Relaxed structures: PbSi3C3Sn

Sheets with different numbers of (0001) layers were taken from layered PbSi3C3Sn, stacked as in the bulk. Indices refer to the conventional cell of the ordered crystal (R3m). Each sheet stands free in vacuum, and its atoms and in-plane lattice relaxed.

PbSi3C3Sn (R3m), relaxed in optB88-vdW (CP2K):
{"group": "R3m", "cell": {"a": 3.161, "c": 43.667}, "sites": [["C", "3a", 0, 0, 0.2739], ["C", "3a", 0, 0, 0.7219], ["C", "3a", 0, 0, 0.9983], ["Pb", "3a", 0, 0, 0.5283], ["Si", "3a", 0, 0, 0.0422], ["Si", "3a", 0, 0, 0.3177], ["Si", "3a", 0, 0, 0.5933], ["Sn", "3a", 0, 0, 0.7744]]}

A sheet of PbSi3C3Sn (R3m), 1 layer, relaxed in rev-vdW-DF2 (VASP):
8
Lattice="3.1395 0 0 -1.5698 2.7189 0 0 0 23.6822" pbc="T T F"
Sn 1.57 0.906 6.51
C 1.57 0.906 8.751
Si 0 0 9.339
C 0 0 11.244
Si 0 1.813 11.86
C 0 1.813 13.76
Si 1.57 0.906 14.375
Pb 1.57 0.906 17.175

A sheet of PbSi3C3Sn (R3m), 1 layer, relaxed in optB88-vdW (CP2K):
8
Lattice="3.1615 0 0 -1.5807 2.7379 0 0 0 23.6822" pbc="T T F"
Sn 1.581 0.913 6.476
C 1.581 0.913 8.755
Si 0 0 9.334
C 0 0 11.245
Si 0 1.825 11.857
C 0 1.825 13.762
Si 1.581 0.913 14.377
Pb 1.581 0.913 17.207

A sheet of PbSi3C3Sn (R3m), 2 layers, relaxed in rev-vdW-DF2 (VASP):
16
Lattice="3.1394 0 0 -1.5697 2.7188 0 0 0 37.9572" pbc="T T F"
Sn 1.57 0.906 6.466
C 1.57 0.906 8.709
Si 0 0 9.295
C 0 0 11.201
Si 0 1.813 11.815
C 0 1.813 13.718
Si 1.57 0.906 14.331
Pb 1.57 0.906 17.136
Sn 0 0 20.822
C 0 0 23.073
Si 0 1.813 23.655
C 0 1.813 25.565
Si 1.57 0.906 26.176
C 1.57 0.906 28.081
Si 0 0 28.691
Pb 0 0 31.494

A sheet of PbSi3C3Sn (R3m), 2 layers, relaxed in optB88-vdW (CP2K):
16
Lattice="3.1615 0 0 -1.5807 2.7379 0 0 0 37.9572" pbc="T T F"
Sn 1.581 0.913 6.268
C 1.581 0.913 8.549
Si 0 0 9.126
C 0 0 11.039
Si 0 1.825 11.65
C 0 1.825 13.557
Si 1.581 0.913 14.171
Pb 1.581 0.913 17.007
Sn 0 0 20.95
C 0 0 23.239
Si 0 1.825 23.813
C 0 1.825 25.729
Si 1.581 0.913 26.338
C 1.581 0.913 28.247
Si 0 0 28.858
Pb 0 0 31.689
